Relaxed structures: MgCdZn3Se5

Films of MgCdZn3Se5 with (11-20) faces were cut to different thicknesses. Each has the bulk's composition, and bare surfaces. Indices refer to the conventional cell of the ordered crystal (R3m). The in-plane lattice was held at the bulk's, and all atoms relaxed.

The (11-20) surface of MgCdZn3Se5 (R3m), 4.1 Å film, relaxed in PBEsol (VASP):
20
Lattice="16.9896 -0.0004 0 -0.9799 6.9994 0 0 0 15.0402" pbc="T T F"
Se 1.779 3.79 6.106
Se 12.138 2.79 6.226
Se 9.199 0.192 6.444
Se 5.654 1.923 6.366
Se 15.256 5.664 6.449
Zn -0.39 3.783 7.085
Cd 3.215 1.962 7.234
Zn 9.998 2.326 7.155
Zn 6.971 0.152 7.29
Mg 13.043 4.83 7.345
Mg 13.533 1.331 7.695
Zn 6.481 3.652 7.75
Cd 2.725 5.462 7.806
Zn 9.508 5.826 7.886
Zn 0.1 0.283 7.955
Se 15.746 2.164 8.592
Se 8.709 3.692 8.596
Se 5.164 5.422 8.674
Se 11.648 6.29 8.815
Se 2.269 0.29 8.934

The (11-20) surface of MgCdZn3Se5 (R3m), 6.1 Å film, relaxed in PBEsol (VASP):
30
Lattice="16.9896 -0.0004 0 -0.9799 6.9994 0 0 0 17.0805" pbc="T T F"
Se 1.877 4.006 6.185
Se 12.262 2.663 6.286
Se 9.291 0.014 6.448
Se 5.799 2.087 6.396
Se 15.316 5.786 6.412
Cd 3.263 1.944 6.827
Mg 12.961 5 6.808
Zn -0.363 3.859 6.94
Zn 6.986 0.135 7.022
Zn 10.042 2.221 6.97
Se 2.229 0.299 8.54
Mg 13.198 1.84 8.54
Se 15.797 2.221 8.54
Zn 6.352 3.131 8.54
Se 8.801 3.6 8.54
Cd 2.567 5.019 8.54
Se 5.218 5.406 8.54
Zn 9.164 6.08 8.54
Se 11.656 6.318 8.54
Zn 15.773 6.894 8.54
Zn 6.986 0.135 10.058
Zn 10.042 2.221 10.11
Zn -0.363 3.859 10.141
Cd 3.263 1.944 10.253
Mg 12.961 5 10.272
Se 9.291 0.014 10.633
Se 5.799 2.087 10.685
Se 15.316 5.786 10.668
Se 12.262 2.663 10.795
Se 1.877 4.006 10.895

The (11-20) surface of MgCdZn3Se5 (R3m), 8.2 Å film, relaxed in PBEsol (VASP):
40
Lattice="16.9896 -0.0004 0 -0.9799 6.9994 0 0 0 19.1207" pbc="T T F"
Se 1.852 3.91 6.054
Se 12.225 2.744 6.191
Se 5.799 2.064 6.388
Se 15.35 5.741 6.443
Se 9.306 0.081 6.491
Cd 3.283 1.969 6.943
Zn 10.066 2.277 7.04
Zn -0.324 3.824 7.002
Mg 13.02 4.972 6.989
Zn 7.031 0.187 7.16
Mg 13.23 1.806 8.324
Cd 2.626 5.082 8.256
Zn 6.358 3.22 8.435
Zn 9.235 6.079 8.492
Zn 15.877 6.941 8.467
Se 2.297 0.316 8.647
Se 15.796 2.195 8.557
Se 8.798 3.633 8.573
Se 5.236 5.448 8.617
Se 11.693 6.335 8.648
Se 9.288 0.134 10.548
Se 5.726 1.949 10.504
Se 12.183 2.835 10.473
Se 1.807 3.816 10.473
Zn 9.725 2.579 10.628
Se 15.307 5.695 10.564
Zn 16.367 3.442 10.654
Zn 5.868 6.72 10.686
Mg 12.74 5.306 10.797
Cd 3.116 1.582 10.864
Zn 6.541 3.687 11.961
Zn 0.166 0.324 12.119
Mg 13.51 1.473 12.132
Zn 9.576 5.777 12.08
Cd 2.793 5.468 12.178
Se 8.816 3.581 12.629
Se 15.84 2.241 12.678
Se 5.309 5.564 12.732
Se 11.735 6.244 12.93
Se 2.342 0.41 13.067
